Relaxed structures: TiNiSi2

Biaxial strain was applied to TiNiSi2 in the (010) plane. Positive strain is tensile. Indices refer to the conventional cell of the ordered crystal (Pmmm). On the tetragonal axes of the simpler crystal in which Ti and Ni aren't told apart, (010) is of the type {110}. The atoms and the rest of the lattice relaxed, so that the only stress is the imposed one.

TiNiSi2 (P4/mmm), -0.75% biaxial strain in the (010) plane, relaxed in PBEsol:
{"group": "Pmmm", "cell": {"a": 3.468, "b": 3.753, "c": 3.803}, "sites": [["Ni", "1h", 0.5, 0.5, 0.5], ["Si", "1c", 0, 0, 0.5], ["Si", "1e", 0, 0.5, 0], ["Ti", "1b", 0.5, 0, 0]]}

TiNiSi2 (P4/mmm), +0.75% biaxial strain in the (010) plane, relaxed in PBEsol:
{"group": "Pmmm", "cell": {"a": 3.521, "b": 3.724, "c": 3.81}, "sites": [["Ni", "1h", 0.5, 0.5, 0.5], ["Si", "1c", 0, 0, 0.5], ["Si", "1e", 0, 0.5, 0], ["Ti", "1b", 0.5, 0, 0]]}

TiNiSi2 (P4/mmm), +1.5% biaxial strain in the (010) plane, relaxed in PBEsol:
{"group": "Pmmm", "cell": {"a": 3.547, "b": 3.69, "c": 3.838}, "sites": [["Ni", "1h", 0.5, 0.5, 0.5], ["Si", "1c", 0, 0, 0.5], ["Si", "1e", 0, 0.5, 0], ["Ti", "1b", 0.5, 0, 0]]}

TiNiSi2 (P4/mmm), +1.5% biaxial strain in the (010) plane, other dimensions held, relaxed in PBEsol:
{"group": "Pmmm", "cell": {"a": 3.547, "b": 3.762, "c": 3.838}, "sites": [["Ni", "1h", 0.5, 0.5, 0.5], ["Si", "1c", 0, 0, 0.5], ["Si", "1e", 0, 0.5, 0], ["Ti", "1b", 0.5, 0, 0]]}
